Ba2DyCoO5 (P21)

The starting structure is that of Ba2NdAlO5 (P21), with Nd replaced by Dy, and Al replaced by Co.

VASP relaxed the atoms and the lattice in PBE+U, with PBE PAW potentials (O, Co, Ba_sv_GW, Dy_3), a 520 eV cutoff, Gaussian smearing of 0.05 eV, U = 3.32 eV on Co d and 4×4×4 k-points along the computed cell's own vectors. r2SCAN was run once at that geometry, with no U, from the same starting spins. The spins are collinear and spin–orbit coupling is left out, so no moment has an orbital part. An atom's moment is the part within a sphere round it, so the atoms' moments needn't add up to the cell's. In a test, such moments on V to Ni lay typically 0.2 to 0.4 μB from measured ordered moments. In a test, a search of spin orders like the one below ended with antiparallel spins for three in four known antiferromagnets, and with parallel ones for seven in eight ferromagnets.

Computing times, on virtual CPUs of a shared Intel Xeon server
Method | k-points | Work | Runs | Total CPU time
PBE+U (VASP) | 4×4×4 | 1 cell of 18 atoms, relaxed | 22 | 15 h
r2SCAN (VASP) | 4×4×4 | 1 cell of 18 atoms, fixed geometry | 1 | 75 min
A total includes any relaxation, mostly from another method's geometry, and further runs for band edges, spin states, other properties or references, whose cells and meshes can differ.

The 4f electrons of Dy are frozen in the core, as in Dy³⁺, so no computed moment includes theirs. By Hund's rules the free ion has 10 μB, from spin and orbit together, and a crystal's field can lower that. The PBE+U formation energy is against the pure elements, each relaxed by the same method but with no U on Co. It includes the fitted corrections of Wang et al. (2021) that the Materials Project uses: −0.687 eV for each O and −1.638 eV for each Co. In a test on known compounds, such values lay typically 0.05 eV per atom from measured enthalpies, and over 0.18 in one case of ten. It doesn't show whether the crystal is stable against other compounds.

Property | Method and value
Net spin moment of the 18-atom cell, without the 4f electrons of Dy | PBE+U gives 0.00 μB, r2SCAN gives 0.00 μB
Formation energy | PBE+U gives −2.865 eV/atom
Volume | PBE+U gives 16.92 Å³ per atom

In PBE+U the state given has antiparallel spins that cancel, and a gap at the computed k-points. Its spins started with sizes of 4 μB on Co. The crystal was first relaxed from a start with parallel spins, and one other pattern of signs was then tried at that geometry. That lay 5 meV per atom of Co below the first state, so it was relaxed in its turn and is the one given. The first had parallel spins, with a net moment of 8.00 μB for this cell. So small a difference leaves the true order open. The same was done from low starting moments on Co, which ended 34 meV per atom higher, with up to 1.8 μB on Co. The relaxation kept the symmetry of the atoms and their starting spins. Any distortions of under 0.02 Å were then averaged out.

The crystal is monoclinic (P21). Its 18-atom cell in JSON:
{"lattice_angstrom": [[7.3083, 0.0, 0.2043], [0.0, 6.1717, 0.0], [-3.3063, 0.0, 6.6608]], "species": ["O", "O", "O", "O", "O", "O", "O", "O", "O", "O", "Co", "Co", "Ba", "Ba", "Ba", "Ba", "Dy", "Dy"], "fractional": [[0.4724, 0.5208, 0.5079], [0.1087, 0.2269, 0.3283], [0.7308, 0.4567, 0.2504], [0.2813, 0.7613, 0.1169], [0.8913, 0.7269, 0.6717], [0.7465, 0.9614, 0.2118], [0.5276, 0.0208, 0.4921], [0.2535, 0.4614, 0.7882], [0.7187, 0.2613, 0.8831], [0.2692, 0.9567, 0.7496], [0.1584, 0.7276, 0.8482], [0.8416, 0.2276, 0.1518], [0.877, 0.2381, 0.615], [0.3653, 0.2235, 0.135], [0.123, 0.7381, 0.385], [0.6347, 0.7235, 0.865], [0.3879, 0.2356, 0.6316], [0.6121, 0.7356, 0.3684]]}

Spin moments in μB, without the 4f electrons of Dy, in the same order of atoms:
PBE+U: 0.00 −0.21 −0.16 0.22 0.21 −0.17 0.00 0.17 −0.22 0.16 2.96 −2.96 0.00 0.00 0.00 0.00 0.01 −0.01
r2SCAN: 0.00 −0.24 −0.18 0.25 0.24 −0.18 0.00 0.18 −0.25 0.18 2.91 −2.91 0.00 0.00 0.00 0.00 0.02 −0.02